Relaxed structures: GaAl2N3

Biaxial strain was applied to GaAl2N3 in the (0001) plane. Positive strain is tensile. Indices refer to the conventional cell of the ordered crystal (P3m1). On the cubic axes of the simpler crystal in which Al and Ga aren't told apart, (0001) is of the type {111}. The atoms and the rest of the lattice relaxed, so that the only stress is the imposed one.

GaAl2N3 (P3m1), relaxed in r2SCAN (VASP):
{"group": "P3m1", "cell": {"a": 3.121, "c": 7.647}, "sites": [["Al", "1b", "1/3", "2/3", 0.9977], ["Al", "1c", "2/3", "1/3", 0.6694], ["Ga", "1a", 0, 0, 0.3329], ["N", "1a", 0, 0, 0.0765], ["N", "1b", "1/3", "2/3", 0.75], ["N", "1c", "2/3", "1/3", 0.4235]]}

GaAl2N3 (P3m1), relaxed in MS-PBEl (VASP):
{"group": "P3m1", "cell": {"a": 3.132, "c": 7.674}, "sites": [["Al", "1b", "1/3", "2/3", 0.9981], ["Al", "1c", "2/3", "1/3", 0.6694], ["Ga", "1a", 0, 0, 0.3325], ["N", "1a", 0, 0, 0.0771], ["N", "1b", "1/3", "2/3", 0.7502], ["N", "1c", "2/3", "1/3", 0.4228]]}

GaAl2N3 (P3m1), -2% biaxial strain in the (0001) plane, relaxed in r2SCAN (VASP):
{"group": "P3m1", "cell": {"a": 3.058, "c": 7.705}, "sites": [["Al", "1b", "1/3", "2/3", 0.9964], ["Al", "1c", "2/3", "1/3", 0.6683], ["Ga", "1a", 0, 0, 0.3311], ["N", "1a", 0, 0, 0.0777], ["N", "1b", "1/3", "2/3", 0.7514], ["N", "1c", "2/3", "1/3", 0.425]]}

GaAl2N3 (P3m1), -2% biaxial strain in the (0001) plane, relaxed in MS-PBEl (VASP):
{"group": "P3m1", "cell": {"a": 3.069, "c": 7.73}, "sites": [["Al", "1b", "1/3", "2/3", 0.9967], ["Al", "1c", "2/3", "1/3", 0.6681], ["Ga", "1a", 0, 0, 0.3314], ["N", "1a", 0, 0, 0.0783], ["N", "1b", "1/3", "2/3", 0.7512], ["N", "1c", "2/3", "1/3", 0.4244]]}

GaAl2N3 (P3m1), -1% biaxial strain in the (0001) plane, relaxed in r2SCAN (VASP):
{"group": "P3m1", "cell": {"a": 3.09, "c": 7.676}, "sites": [["Al", "1b", "1/3", "2/3", 0.9971], ["Al", "1c", "2/3", "1/3", 0.6689], ["Ga", "1a", 0, 0, 0.332], ["N", "1a", 0, 0, 0.0771], ["N", "1b", "1/3", "2/3", 0.7507], ["N", "1c", "2/3", "1/3", 0.4242]]}

GaAl2N3 (P3m1), -1% biaxial strain in the (0001) plane, relaxed in MS-PBEl (VASP):
{"group": "P3m1", "cell": {"a": 3.1, "c": 7.701}, "sites": [["Al", "1b", "1/3", "2/3", 0.9974], ["Al", "1c", "2/3", "1/3", 0.6688], ["Ga", "1a", 0, 0, 0.3319], ["N", "1a", 0, 0, 0.0776], ["N", "1b", "1/3", "2/3", 0.7507], ["N", "1c", "2/3", "1/3", 0.4236]]}

GaAl2N3 (P3m1), +1% biaxial strain in the (0001) plane, relaxed in r2SCAN (VASP):
{"group": "P3m1", "cell": {"a": 3.152, "c": 7.618}, "sites": [["Al", "1b", "1/3", "2/3", 0.9983], ["Al", "1c", "2/3", "1/3", 0.6699], ["Ga", "1a", 0, 0, 0.3337], ["N", "1a", 0, 0, 0.076], ["N", "1b", "1/3", "2/3", 0.7494], ["N", "1c", "2/3", "1/3", 0.4227]]}

GaAl2N3 (P3m1), +1% biaxial strain in the (0001) plane, relaxed in PBEsol (Quantum ESPRESSO):
{"group": "P3m1", "cell": {"a": 3.157, "c": 7.625}, "sites": [["Al", "1b", "1/3", "2/3", 0.9986], ["Al", "1c", "2/3", "1/3", 0.6699], ["Ga", "1a", 0, 0, 0.3337], ["N", "1a", 0, 0, 0.0766], ["N", "1b", "1/3", "2/3", 0.7493], ["N", "1c", "2/3", "1/3", 0.422]]}

GaAl2N3 (P3m1), +1% biaxial strain in the (0001) plane, relaxed in MS-PBEl (VASP):
{"group": "P3m1", "cell": {"a": 3.163, "c": 7.649}, "sites": [["Al", "1b", "1/3", "2/3", 0.9986], ["Al", "1c", "2/3", "1/3", 0.6698], ["Ga", "1a", 0, 0, 0.3335], ["N", "1a", 0, 0, 0.0765], ["N", "1b", "1/3", "2/3", 0.7495], ["N", "1c", "2/3", "1/3", 0.4221]]}

GaAl2N3 (P3m1), +2% biaxial strain in the (0001) plane, relaxed in r2SCAN (VASP):
{"group": "P3m1", "cell": {"a": 3.183, "c": 7.591}, "sites": [["Al", "1b", "1/3", "2/3", 0.9988], ["Al", "1c", "2/3", "1/3", 0.6704], ["Ga", "1a", 0, 0, 0.3344], ["N", "1a", 0, 0, 0.0755], ["N", "1b", "1/3", "2/3", 0.7489], ["N", "1c", "2/3", "1/3", 0.4221]]}

GaAl2N3 (P3m1), +2% biaxial strain in the (0001) plane, relaxed in PBEsol (Quantum ESPRESSO):
{"group": "P3m1", "cell": {"a": 3.188, "c": 7.595}, "sites": [["Al", "1b", "1/3", "2/3", 0.9991], ["Al", "1c", "2/3", "1/3", 0.6704], ["Ga", "1a", 0, 0, 0.3345], ["N", "1a", 0, 0, 0.0761], ["N", "1b", "1/3", "2/3", 0.7486], ["N", "1c", "2/3", "1/3", 0.4213]]}

GaAl2N3 (P3m1), +2% biaxial strain in the (0001) plane, relaxed in MS-PBEl (VASP):
{"group": "P3m1", "cell": {"a": 3.194, "c": 7.618}, "sites": [["Al", "1b", "1/3", "2/3", 0.9992], ["Al", "1c", "2/3", "1/3", 0.6702], ["Ga", "1a", 0, 0, 0.3344], ["N", "1a", 0, 0, 0.076], ["N", "1b", "1/3", "2/3", 0.7489], ["N", "1c", "2/3", "1/3", 0.4213]]}

GaAl2N3 (P3m1), +2% biaxial strain in the (0001) plane, other dimensions held, relaxed in r2SCAN (VASP):
{"group": "P3m1", "cell": {"a": 3.183, "c": 7.647}, "sites": [["Al", "1b", "1/3", "2/3", 0.9984], ["Al", "1c", "2/3", "1/3", 0.67], ["Ga", "1a", 0, 0, 0.334], ["N", "1a", 0, 0, 0.0758], ["N", "1b", "1/3", "2/3", 0.7492], ["N", "1c", "2/3", "1/3", 0.4225]]}

GaAl2N3 (P3m1), +2% biaxial strain in the (0001) plane, other dimensions held, relaxed in PBEsol (Quantum ESPRESSO):
{"group": "P3m1", "cell": {"a": 3.188, "c": 7.655}, "sites": [["Al", "1b", "1/3", "2/3", 0.9987], ["Al", "1c", "2/3", "1/3", 0.67], ["Ga", "1a", 0, 0, 0.3341], ["N", "1a", 0, 0, 0.0765], ["N", "1b", "1/3", "2/3", 0.7491], ["N", "1c", "2/3", "1/3", 0.4217]]}

GaAl2N3 (P3m1), +2% biaxial strain in the (0001) plane, other dimensions held, relaxed in MS-PBEl (VASP):
{"group": "P3m1", "cell": {"a": 3.194, "c": 7.674}, "sites": [["Al", "1b", "1/3", "2/3", 0.9987], ["Al", "1c", "2/3", "1/3", 0.6698], ["Ga", "1a", 0, 0, 0.3344], ["N", "1a", 0, 0, 0.0763], ["N", "1b", "1/3", "2/3", 0.749], ["N", "1c", "2/3", "1/3", 0.4218]]}
